Crystal record: Ag3Bi2SbTe6 (P-3m1)

Ag3Bi2SbTe6 was modelled from Ag3Bi2SbS6 (P3m1; itself made from AgBiS2 by substitution) by replacing S by Te.

The geometry is from r2SCAN (VASP, 520 eV cutoff) under symmetry constraints. Values from the machine-learned potential SevenNet-l3i5 follow a separate relaxation.

Computing times, on virtual CPUs of a shared server
Method | k-points | One run
r2SCAN (VASP) | 6×6×1 | not given
r2SCAN (GPAW) | 6×6×1 | 12 min on 8 CPUs
SevenNet-l3i5 | n/a | under 1 s on 1 CPU
One run is the wall time to compute the 12-atom cell from scratch, at fixed geometry with those k-points, plus any analysis of its bands, orbitals and charges, which differs between methods.

A machine-learned potential finds that this structure, once disturbed, distorts and gains at least 14 meV per atom.

The crystal is trigonal (P-3m1). Its primitive cell in extended XYZ format, in Å:
12
Lattice="4.3976 0 0 -2.1988 3.8084 0 0 0 20.8902" pbc="T T T"
Te 2.199 1.269 12.291
Te 0 0 15.562
Te 0 2.539 19.328
Te 0 0 5.266
Te 2.199 1.269 1.697
Te 0 2.539 8.526
Ag 0 2.539 13.927
Ag 2.199 1.269 6.888
Ag 0 0 0.076
Sb 0 2.539 3.482
Bi 2.199 1.269 17.443
Bi 0 0 10.41

Ag has 6 Te at 3.01 to 3.02 Å; Bi has 6 Te at 3.16 Å; Sb has 6 Te at 3.10 Å.

Method | Formation energy (eV/atom) | Volume per atom (Å³) | Bulk modulus (GPa)
r2SCAN | −0.154 | 29.16 | n/a
SevenNet-l3i5 | −0.141 | 29.60 | 47

It has no band gap in r2SCAN.

At 0 K, SevenNet-l3i5 finds it unstable, with imaginary vibration at the zone centre (down to 31i cm⁻¹).